Relaxed structures: CuV2S4

In CuV2S4 at 1.5 GPa, every V atom was replaced by Ti, Cr or Co. Each began in the structure of CuV2S4, and the atoms and the lattice relaxed at 1.5 GPa within its symmetry.

CuTi2S4 (Fd-3m), at 1.5 GPa, relaxed in PBEsol (GPAW):
{"group": "Fd-3m", "origin": 2, "cell": {"a": 9.838}, "sites": [["Cu", "8b", 0.125, 0.125, 0.625], ["S", "32e", 0.0041, 0.0041, 0.2459], ["Ti", "16c", 0, 0, 0]]}

CuCr2S4 (Fd-3m), at 1.5 GPa, spin-polarized, relaxed in PBEsol (GPAW):
{"group": "Fd-3m", "origin": 2, "cell": {"a": 9.654}, "sites": [["Cr", "16d", 0, 0, 0.5], ["Cu", "8a", 0.125, 0.125, 0.125], ["S", "32e", 0.0075, 0.0075, 0.7425]]}

CuCo2S4 (Fd-3m), at 1.5 GPa, relaxed in PBEsol (GPAW):
{"group": "Fd-3m", "origin": 2, "cell": {"a": 9.315}, "sites": [["Co", "16c", 0, 0, 0], ["Cu", "8b", 0.125, 0.125, 0.625], ["S", "32e", 0.0126, 0.0126, 0.2374]]}
